Relaxed structures: Si3Sn

In strained Si3Sn, one Si atom in 24 (next to 4 Si) was replaced by Ga or As. All runs used one cell of 32 atoms, in which the atoms and the lattice normal to the strained plane relaxed.

Ga substituting for Si (next to 4 Si) in Si3Sn (P-4m2), under +1.6% of biaxial strain in the (001) plane, 1 in 24, relaxed in PBE:
{"group": "I-42m", "cell": {"a": 11.675, "c": 11.476}, "sites": [["Ga", "2a", 0, 0, 0], ["Si", "2b", 0, 0, 0.5], ["Si", "4c", 0, 0.5, 0], ["Si", "8i", 0.1235, 0.1235, 0.3864], ["Si", "8i", 0.1282, 0.1282, 0.8876], ["Si", "8i", 0.2481, 0.2481, 0.4981], ["Si", "16j", 0.1247, 0.3749, 0.1116], ["Sn", "16j", 0.0014, 0.2505, 0.7504]]}

As substituting for Si (next to 4 Si) in Si3Sn (P-4m2), under +1.6% of biaxial strain in the (001) plane, 1 in 24, spin-polarized, relaxed in PBE:
{"group": "I-42m", "cell": {"a": 11.675, "c": 11.426}, "sites": [["As", "2a", 0, 0, 0], ["Si", "2b", 0, 0, 0.5], ["Si", "4c", 0, 0.5, 0], ["Si", "8i", 0.1241, 0.1241, 0.3882], ["Si", "8i", 0.1299, 0.1299, 0.8851], ["Si", "8i", 0.2481, 0.2481, 0.5007], ["Si", "16j", 0.1246, 0.3746, 0.6117], ["Sn", "16j", 0.0013, 0.2507, 0.2503]]}
